Relaxed structures: W2C

One point defect at a time was put into W2C: W vacancy; H interstitial. The perfect cell has 27 atoms. Its lattice was held, and the atoms relaxed.

A neutral W vacancy in W2C (P-31m), 27-atom cell, relaxed in r2SCAN (VASP):
26
Lattice="2.6177 4.5339 -4.7477 2.6177 -4.5339 -4.7477 -5.2353 0 -4.7477" pbc="T T T"
W -1.776 -3.076 -10.778
W 0.893 1.546 -10.761
W 0.838 -1.485 -10.631
W -1.705 -0.017 -10.631
W 3.468 -0.007 -10.632
W -1.74 2.999 -10.632
C -2.591 -4.488 -9.468
C -0.007 -0.012 -9.44
W 1.763 0.019 -8.363
W -0.865 1.536 -8.363
C 0.007 -2.971 -7.168
C -2.577 -1.479 -7.168
C 2.606 -1.487 -7.148
C -2.59 1.513 -7.148
C 2.629 1.492 -7.077
C -0.022 3.023 -7.077
W 0.919 -1.603 -5.88
W -1.847 -0.006 -5.88
W 0.856 1.483 -5.938
C -0.026 -0.045 -4.806
W 1.721 -2.972 -3.558
W -3.434 0.004 -3.558
W 1.716 -0.015 -3.556
W -0.871 1.479 -3.556
W 1.757 3.044 -3.575
W -0.87 -1.506 -3.546

A neutral W vacancy in W2C (P-31m), 27-atom cell, relaxed in PBEsol (Quantum ESPRESSO):
26
Lattice="2.6015 4.5059 -4.7354 2.6015 -4.5059 -4.7354 -5.203 0 -4.7354" pbc="T T T"
W -1.762 -3.052 -10.74
W 0.882 1.528 -10.719
W 0.834 -1.476 -10.608
W -1.696 -0.016 -10.608
W 3.445 0.001 -10.611
W -1.722 2.984 -10.611
C -2.581 -4.471 -9.451
C -0.016 -0.027 -9.404
W 1.75 0.019 -8.335
W -0.858 1.525 -8.335
C -0.003 -2.945 -7.157
C -2.548 -1.475 -7.157
C 2.592 -1.479 -7.124
C -2.577 1.505 -7.124
C 2.613 1.486 -7.062
C -0.019 3.006 -7.062
W 0.904 -1.582 -5.873
W -1.822 -0.009 -5.873
W 0.854 1.479 -5.918
C -0.023 -0.04 -4.784
W 1.744 3.02 -3.568
W 1.717 -2.96 -3.549
W -0.866 -1.501 -3.538
W -3.422 0.007 -3.549
W 1.709 -0.014 -3.547
W -0.866 1.473 -3.547

A neutral H interstitial in W2C (P-31m), 27-atom cell, relaxed in r2SCAN (VASP):
{"group": "R-3m", "cell": {"a": 9.068, "c": 14.243}, "sites": [["C", "3b", 0, 0, 0.5], ["C", "6c", 0, 0, 0.1696], ["C", "18f", 0, 0.3325, 0], ["H", "3a", 0, 0, 0], ["W", "18h", 0.1098, 0.2196, 0.4167], ["W", "18h", 0.1105, 0.2209, 0.0852], ["W", "18h", 0.1108, 0.2215, 0.7498]]}

A neutral H interstitial in W2C (P-31m), 27-atom cell, relaxed in PBEsol (Quantum ESPRESSO):
{"group": "R-3m", "cell": {"a": 9.012, "c": 14.206}, "sites": [["C", "3b", 0, 0, 0.5], ["C", "6c", 0, 0, 0.1688], ["C", "18f", 0, 0.3327, 0], ["H", "3a", 0, 0, 0], ["W", "18h", 0.1101, 0.2201, 0.4169], ["W", "18h", 0.1106, 0.2213, 0.7499], ["W", "18h", 0.1107, 0.2215, 0.085]]}
